Crystal record: Mn2NiSSe2 (P3m1)

The starting structure is that of MnSe (Fm-3m), with 1/3 of the Se replaced by S and 1/3 of the Mn replaced by Ni in one ordered arrangement.

Method
Structure relaxed by PBEsol in the program Quantum ESPRESSO. Also run on that structure: LDA (VASP).

Computing times, on virtual CPUs of a shared server
Method | k-points | One run
PBEsol (Quantum ESPRESSO) | 12×12×4 | 3.1 min on 8 CPUs
LDA (VASP) | 12×12×4 | not given
r2SCAN (VASP) | 12×12×4 | not given
One run is the wall time to compute the 6-atom cell from scratch, at fixed geometry with those k-points, plus any analysis of its bands, orbitals and charges, which differs between methods.

A machine-learned potential finds that this structure, once disturbed, distorts and gains at least 31 meV per atom. The density of states is a broadened average over interpolated bands, and can be 20% or more from the value at the Fermi level itself. The formation energy's elemental references include antiferromagnetic fcc Mn and the S8 molecule. The spins were started parallel, and another order may lie lower.

Properties
Property | PBEsol | LDA
Formation energy (eV/atom) | −0.311 | n/a
Spin moment per atom (μB) | 1.29 | 1.25
Volume per atom (Å³) | 15.96 | n/a
Density of states at E_F (states/eV per atom) | 0.44 | 0.57

It has no band gap in PBEsol, and the states at the Fermi level are mainly Mn d and Ni d. Local-orbital PBE in the program CP2K has no result, as it didn't converge within the allowed steps. The machine-learned potential MACE-MPA-0 has no result, as it relaxes the parent to another structure.

Structure
The crystal is trigonal (P3m1). Its primitive cell in JSON:
{"lattice_angstrom": [[3.5771, 0.0, 0.0], [-1.7886, 3.0979, 0.0], [0.0, 0.0, 8.6393]], "species": ["S", "Mn", "Mn", "Ni", "Se", "Se"], "fractional": [[0.0, 0.0, 0.5162], [0.0, 0.0, 0.9965], [0.3333, 0.6667, 0.3719], [0.6667, 0.3333, 0.6163], [0.3333, 0.6667, 0.8255], [0.6667, 0.3333, 0.1736]]}